Computed properties of BaLa3Pd (I4mm)

BaLa3Pd was modelled from BaSr3Pd (I4mm) by replacing Sr by La.

We optimised the atoms and lattice with plane-wave r2SCAN, keeping the symmetry. For comparison we relaxed it with the hybrid HSE06.

Computing times, on virtual CPUs of a shared AMD EPYC server
Method | k-points | One run
r2SCAN | 8×8×8 | 1.7 min on 1 CPU
r2SCAN+D3(BJ)-ATM | 8×8×8 | 64 s on 1 CPU
HSE06 | 8×8×8 | 87 s on 12 CPUs
One run is the wall time to compute the 5-atom cell from scratch, at fixed geometry with those k-points, plus any analysis of its bands, orbitals and charges, which differs between methods.

The plasma energy is the unscreened one, from the bands' slopes on the Fermi surface, which was sampled on a fine grid of its own, and not on the k-mesh. It is not the plasmon's energy, which is shifted by transitions between bands. Among metals that have been measured, Drude fits to optical data mostly come within 10% of such values for simple and noble metals. They are up to about 40% lower for transition metals and their compounds, and lower still for strongly correlated ones. The mean over directions is a root mean square. The product ρλ of resistivity and mean free path follows from the Fermi surface alone, which was sampled on a fine grid of its own, and not on the k-mesh. It assumes one mean free path λ for all electrons, and gives neither ρ nor λ by itself. The smaller it is, the less resistivity a thin film's or wire's surfaces add. As a guide to real films it is rough: among metals that have been measured, fits to resistivity against thickness match it for some, and are larger for most, at times tenfold. The mean over directions is a harmonic one. HSE06 tends to make a metal's bands too wide and its moments too large, so a GGA is often nearer to measurement.

Method | Formation energy (eV/atom) | Volume per atom (Å³) | Drude plasma energy (mean over directions), in eV | Resistivity times mean free path, ρλ (mean over directions), in 10⁻¹⁶ Ω m²
r2SCAN | −0.145 | 39.56 | 2.52 | 19.7
HSE06 | −0.188 | 40.31 | n/a | n/a

It has no band gap in r2SCAN, and the states at the Fermi level are mainly La d. It has none in HSE06 either.

At 0 K, PBEsol in a DFT program finds it unstable, with imaginary vibration at the zone centre (down to 44i cm⁻¹).

The crystal is tetragonal (I4mm). Its primitive cell in POSCAR format:
BaLa3Pd
1.0
-2.9586 2.9586 5.6493
2.9586 -2.9586 5.6493
2.9586 2.9586 -5.6493
La Pd Ba
3 1 1
Direct
0.5111 0.5111 0
0.7405 0.2405 0.5
0.2405 0.7405 0.5
0.2576 0.2576 0
0.9732 0.9732 0